Hexagonal TmCr5Cd from first principles

The starting structure is that of PrNi5Sn (P63/mmc), with Pr replaced by Tm, Ni replaced by Cr, and Sn replaced by Cd.

VASP relaxed the atoms and the lattice in PBE, with PBE PAW potentials (Cr_pv, Cd, Tm_3), a 520 eV cutoff, Gaussian smearing of 0.1 eV and 6×6×2 k-points along the computed cell's own vectors. The spins are collinear and spin–orbit coupling is left out, so no moment has an orbital part. An atom's moment is the part within a sphere round it, so the atoms' moments needn't add up to the cell's. In a test, such moments on V to Ni lay typically 0.2 to 0.4 μB from measured ordered moments.

Computing times, on virtual CPUs of a shared server
Method | k-points | Work | Runs | Total CPU time
PBE (VASP) | 6×6×2 | 1 cell of 28 atoms, relaxed | 3 | 8.9 h
A total includes any relaxation, mostly from another method's geometry, and further runs for band edges, spin states, other properties or references, whose cells and meshes can differ.

The 4f electrons of Tm are frozen in the core, as in Tm³⁺, so no computed moment includes theirs. By Hund's rules the free ion has 7 μB, from spin and orbit together, and a crystal's field can lower that. The PBE formation energy is against the pure elements, each relaxed by the same method, and has no fitted corrections. In a test on known compounds, such values lay typically 0.05 eV per atom from measured enthalpies, and over 0.18 in one case of ten.

The crystal is hexagonal (P63/mmc). Its 28-atom cell in POSCAR format:
TmCr5Cd
1.0
5.0579 0 0
-2.529 4.3803 0
0 0 19.7209
Cr Cd Tm
20 4 4
Direct
0.1633 0.3267 0.85
0.6733 0.8367 0.85
0.1633 0.8367 0.85
0.8367 0.6733 0.15
0.3267 0.1633 0.15
0.8367 0.1633 0.15
0.8367 0.6733 0.35
0.3267 0.1633 0.35
0.8367 0.1633 0.35
0.1633 0.3267 0.65
0.6733 0.8367 0.65
0.1633 0.8367 0.65
0.6667 0.3333 0.4401
0.3333 0.6667 0.5599
0.3333 0.6667 0.9401
0.6667 0.3333 0.0599
0.6667 0.3333 0.25
0.3333 0.6667 0.75
0 0 0.75
0 0 0.25
0.6667 0.3333 0.9166
0.3333 0.6667 0.0834
0.3333 0.6667 0.4166
0.6667 0.3333 0.5834
0.6667 0.3333 0.75
0.3333 0.6667 0.25
0 0 0
0 0 0.5

Spin moments in μB, without the 4f electrons of Tm, in the same order of atoms:
PBE: −0.51 −0.51 −0.51 −0.51 −0.51 −0.51 −0.51 −0.51 −0.51 −0.51 −0.51 −0.51 1.66 1.66 1.66 1.66 0.52 0.52 0.62 0.62 0.00 0.00 0.00 0.00 −0.02 −0.02 0.24 0.24

Net spin moment of the 28-atom cell, without the 4f electrons of Tm: PBE gives 3.75 μB
Formation energy: PBE gives 0.330 eV/atom
Volume: PBE gives 15.60 Å³ per atom

In PBE the state given has antiparallel spins that don't cancel, and no gap or one of under 0.1 eV. Its spins started with sizes of 3 μB on Cr. The crystal was relaxed from a start with parallel spins. No other order was tried, so the true one is left open. The relaxation kept the symmetry of the atoms and their starting spins. Any distortions of under 0.02 Å were then averaged out.

As the formation energy is positive, the crystal is unstable against its elements in this method.